Tetragonal CdGePb2O4 from first principles

This crystal was built from CdSnO2 (P4mm; itself made from SnO by substitution) by replacing Sn by Pb, then replacing 50% of the Cd by Mg in an ordered pattern, then replacing Mg by Ge.

Method
We optimised the atoms and lattice with plane-wave r2SCAN+rVV10 in our DFT code, keeping the symmetry. For comparison we relaxed it with rVV10 (our DFT code).

Computing times, on virtual CPUs of a shared Intel Xeon (Granite Rapids) server
Method | k-points | One run
r2SCAN+rVV10 (our DFT code) | 5×5×5 | 1.7 min on 8 CPUs
r2SCAN+rVV10 (VASP) | 5×5×5 | not given
rVV10 (our DFT code) | 5×5×5 | 2.2 min on 4 CPUs
r2SCAN (VASP) | 5×5×5 | not given
One run is the wall time to compute the 24-atom cell from scratch, at fixed geometry with those k-points, plus any analysis of its bands, orbitals and charges, which differs between methods.

A machine-learned potential finds that this structure, once disturbed, distorts and gains at least 87 meV per atom. Spin-orbit coupling is left out of the properties listed below, though the crystal holds Pb. In r2SCAN+rVV10, the valence edge lies off the points of symmetry and was only roughly located, which at times puts the hole mass 10% or more off.

Structure
data_CdGePb2O4
_symmetry_space_group_name_H-M 'I4mm'
_symmetry_Int_Tables_number 107
_cell_length_a 5.565
_cell_length_b 5.565
_cell_length_c 27.038
_cell_angle_alpha 90
_cell_angle_beta 90
_cell_angle_gamma 90
loop_
_atom_site_label
_atom_site_fract_x
_atom_site_fract_y
_atom_site_fract_z
O1 0.2492 0.2492 0.0003
O2 0.2507 0.2507 0.1678
O3 0.2325 0.2325 0.3341
Ge1 0 0.5 0.0336
Ge2 0 0 0.3039
Cd1 0 0 0.8054
Cd2 0 0.5 0.3664
Pb1 0 0 0.1235
Pb2 0 0 0.623
Pb3 0 0.5 0.2124
Pb4 0 0 0.4554
Pb5 0 0 0.9554

Properties
Property | Method and value
Band gap (eV) | r2SCAN+rVV10 gives 0.72, rVV10 gives 0.78
Formation energy (eV/atom) | r2SCAN+rVV10 gives −1.084, rVV10 gives −1.088
Volume per atom (Å³) | r2SCAN+rVV10 gives 17.45, rVV10 gives 18.53
Harmonic-mean electron mass (m_e) | r2SCAN+rVV10 gives 1.659
Harmonic-mean hole mass (m_e) | r2SCAN+rVV10 gives 2.29

In r2SCAN+rVV10 the gap is indirect. Local-orbital LDA in the program CP2K disagrees on the harmonic-mean electron mass, giving 2.104 m_e.